Cd4HgSe5 (I4/mmm)

Cd4HgSe5 was derived from Pb4HgTe5 (I4/mmm) by replacing Te by Se, then replacing Pb by Cd.

VASP relaxed the cell in r2SCAN, with PBE PAW potentials (Se, Cd, Hg), a 450 eV cutoff, Gaussian smearing of 0.1 eV. A copy was also relaxed with PBEsol (VASP), the machine-learned potential PET-OMat-S and GAM (VASP).

Computing times, on virtual CPUs of a shared Intel Xeon server
Method | k-points | One run
r2SCAN (VASP) | 7×7×7 | 4.2 min on 4 CPUs
PBEsol (VASP) | 7×7×7 | 3.7 min on 1 CPU
GAM (VASP) | 7×7×7 | 3.1 min on 2 CPUs
PET-OMat-S | n/a | under 1 s on 1 CPU
One run is the wall time to compute the 10-atom cell from scratch, at fixed geometry with those k-points, plus any analysis of its bands, orbitals and charges, which differs between methods.

A machine-learned potential finds that this structure, once disturbed, distorts and gains at least 50 meV per atom. GAM is a nonseparable gradient functional of the Minnesota family, made for molecules, including those with transition metals. The density of states is a broadened average over interpolated bands, and can be 20% or more from the value at the Fermi level itself.

The crystal is tetragonal, I4/mmm (No. 139), with a = 4.015 Å, c = 28.813 Å. Its sites are Se 2b (0, 0, 1/2), 4e (0, 0, 0.1021), 4e (0, 0, 0.2997); Hg 2a (0, 0, 0); Cd 4e (0, 0, 0.2004), 4e (0, 0, 0.3983).

Formation energy (eV/atom): r2SCAN gives −0.533, PBEsol gives −0.391, PET-OMat-S gives −0.391, GAM gives −0.223
Volume per atom (Å³): r2SCAN gives 23.22, PBEsol gives 22.51, PET-OMat-S gives 23.92, GAM gives 26.03
Bulk modulus (GPa): PET-OMat-S gives 58
Density of states at E_F (states/eV per atom): r2SCAN gives 0.25, PBEsol gives 0.32, GAM gives 0.40

It has no band gap in r2SCAN, and the states at the Fermi level are mainly Se p.

At 0 K, PET-OMat-S finds it unstable, with imaginary vibration in a supercell of 40 atoms (down to 94i cm⁻¹).